Relaxed structures: Ti3Pd5

Films of Ti3Pd5 with (110) faces were cut to different thicknesses. Each has the bulk's composition, and bare surfaces. The in-plane lattice was held at the bulk's, and all atoms relaxed.

Ti3Pd5 (P4/mmm), relaxed in PBE:
{"group": "P4/mmm", "cell": {"a": 3.301, "c": 11.523}, "sites": [["Pd", "1a", 0, 0, 0], ["Pd", "2g", 0, 0, 0.2418], ["Pd", "2h", 0.5, 0.5, 0.3805], ["Ti", "1b", 0, 0, 0.5], ["Ti", "2h", 0.5, 0.5, 0.1371]]}

The (110) surface of Ti3Pd5 (P4/mmm), 4.7 Å film, relaxed in PBE:
16
Lattice="11.5235 0 0 0 4.6688 0 0 0 15.3344" pbc="T T F"
Pd 2.789 2.334 6.5
Pd 8.734 2.334 6.5
Ti 1.627 0 6.591
Pd 4.403 0 6.594
Pd 7.121 0 6.594
Ti 9.896 0 6.591
Ti 5.762 2.334 6.571
Pd 0 2.334 6.707
Pd 0 0 8.627
Ti 1.627 2.334 8.743
Pd 4.403 2.334 8.741
Pd 7.121 2.334 8.741
Ti 9.896 2.334 8.743
Pd 2.789 0 8.835
Ti 5.762 0 8.763
Pd 8.734 0 8.835

The (110) surface of Ti3Pd5 (P4/mmm), 7.0 Å film, relaxed in PBE:
24
Lattice="11.5235 0 0 0 4.6688 0 0 0 17.6688" pbc="T T F"
Pd 2.796 2.334 6.545
Pd 8.727 2.334 6.545
Ti 1.593 0 6.553
Pd 4.385 0 6.582
Pd 7.139 0 6.582
Ti 9.93 0 6.553
Ti 5.762 2.334 6.589
Pd 0 2.334 6.723
Pd 0 0 8.834
Pd 2.774 0 8.834
Ti 5.762 0 8.834
Pd 8.749 0 8.834
Ti 1.614 2.334 8.834
Pd 4.401 2.334 8.834
Pd 7.122 2.334 8.834
Ti 9.91 2.334 8.834
Pd 0 2.334 10.946
Ti 1.593 0 11.116
Pd 4.385 0 11.087
Pd 7.139 0 11.087
Ti 9.93 0 11.116
Pd 2.796 2.334 11.124
Ti 5.762 2.334 11.08
Pd 8.727 2.334 11.124

The (110) surface of Ti3Pd5 (P4/mmm), 9.3 Å film, relaxed in PBE:
32
Lattice="11.5235 0 0 0 4.6688 0 0 0 20.0032" pbc="T T F"
Ti 1.607 0 6.537
Ti 9.917 0 6.537
Pd 2.796 2.334 6.546
Pd 8.728 2.334 6.546
Pd 4.388 0 6.58
Pd 7.136 0 6.58
Ti 5.762 2.334 6.597
Pd 0 2.334 6.688
Pd 0 0 8.711
Pd 2.774 0 8.837
Ti 5.762 0 8.838
Pd 8.749 0 8.837
Ti 1.576 2.334 8.826
Pd 4.395 2.334 8.835
Pd 7.128 2.334 8.835
Ti 9.947 2.334 8.826
Ti 1.576 0 11.177
Pd 4.395 0 11.168
Pd 7.128 0 11.168
Ti 9.947 0 11.177
Pd 2.774 2.334 11.166
Ti 5.762 2.334 11.166
Pd 8.749 2.334 11.166
Pd 0 2.334 11.292
Pd 0 0 13.315
Ti 5.762 0 13.406
Pd 4.388 2.334 13.423
Pd 7.136 2.334 13.423
Pd 2.796 0 13.457
Pd 8.728 0 13.457
Ti 1.607 2.334 13.466
Ti 9.917 2.334 13.466

The (110) surface of Ti3Pd5 (P4/mmm), 11.7 Å film, relaxed in PBE:
40
Lattice="11.5235 0 0 0 4.6688 0 0 0 22.3376" pbc="T T F"
Ti 1.601 0 6.546
Ti 9.923 0 6.546
Pd 2.792 2.334 6.539
Pd 8.731 2.334 6.539
Pd 4.386 0 6.593
Pd 7.137 0 6.593
Ti 5.762 2.334 6.598
Pd 0 2.334 6.698
Pd 0 0 8.742
Pd 2.777 0 8.845
Ti 5.762 0 8.848
Pd 8.747 0 8.845
Ti 1.591 2.334 8.82
Pd 4.395 2.334 8.823
Pd 7.128 2.334 8.823
Ti 9.933 2.334 8.82
Ti 1.557 0 11.169
Pd 4.381 0 11.169
Pd 7.142 0 11.169
Ti 9.967 0 11.169
Pd 0 2.334 11.169
Pd 2.789 2.334 11.169
Ti 5.762 2.334 11.169
Pd 8.735 2.334 11.169
Pd 2.777 0 13.493
Ti 5.762 0 13.489
Pd 8.747 0 13.493
Ti 1.591 2.334 13.517
Pd 4.395 2.334 13.514
Pd 7.128 2.334 13.514
Ti 9.933 2.334 13.517
Pd 0 0 13.596
Pd 0 2.334 15.64
Pd 4.386 0 15.745
Pd 7.137 0 15.745
Ti 5.762 2.334 15.74
Ti 1.601 0 15.791
Ti 9.923 0 15.791
Pd 2.792 2.334 15.798
Pd 8.731 2.334 15.798
